Crystal record: CuGaAsCl (I212121)

The starting structure is that of CuGaSe2 (I-42d), with Se replaced by equal parts of As and Cl in one ordered arrangement.

How was it computed?
Structure relaxed by PBE in our DFT code. Also run on that structure: the hybrid HSE06 (VASP) and MS2 (GPAW). Relaxed separately: the machine-learned potential PET-OMAD-S.

Computing times, on virtual CPUs of a shared Intel Xeon (Granite Rapids) server
Method | k-points | One run
PBE (our DFT code) | 6×6×6 | 2.4 min on 1 CPU
MS2 (GPAW) | 6×6×6 | not given
HSE06 (VASP) | 3×3×3 | not given
PET-OMAD-S | n/a | under 1 s on 1 CPU
One run is the wall time to compute the 8-atom cell from scratch, at fixed geometry with those k-points, plus any analysis of its bands, orbitals and charges, which differs between methods.

What does the calculation predict?
Property | Method and value
Band gap (eV) | PBE gives 0.21, HSE06 gives 1.22, MS2 gives 0.36
Formation energy (eV/atom) | PBE gives −0.275, PET-OMAD-S gives −0.244
Volume per atom (Å³) | PBE gives 23.20, PET-OMAD-S gives 21.50
Bulk modulus (GPa) | PET-OMAD-S gives 48
Harmonic-mean electron mass (m_e) | MS2 gives 0.101
Harmonic-mean hole mass (m_e) | MS2 gives 0.91
Highest TO phonon at Γ (cm⁻¹) | PBE gives 291, PET-OMAD-S gives 308

What is known of its stability?
At 0 K, PBE finds it unstable, with imaginary vibration at the zone centre (down to 38i cm⁻¹).

Where are the atoms?
data_CuGaAsCl
_symmetry_space_group_name_H-M 'I212121'
_symmetry_Int_Tables_number 24
_cell_length_a 5.794
_cell_length_b 5.955
_cell_length_c 10.757
_cell_angle_alpha 90
_cell_angle_beta 90
_cell_angle_gamma 90
loop_
_atom_site_label
_atom_site_fract_x
_atom_site_fract_y
_atom_site_fract_z
Cl1 0.25 0.48 0
Cu1 0 0.25 0.3689
Ga1 0 0.25 0.8408
As1 0.2187 0 0.25

Ga has 2 As at 2.41 and 2 Cl at 2.63 Å; Cu has 2 As at 2.34 and 2 Cl at 2.58 Å.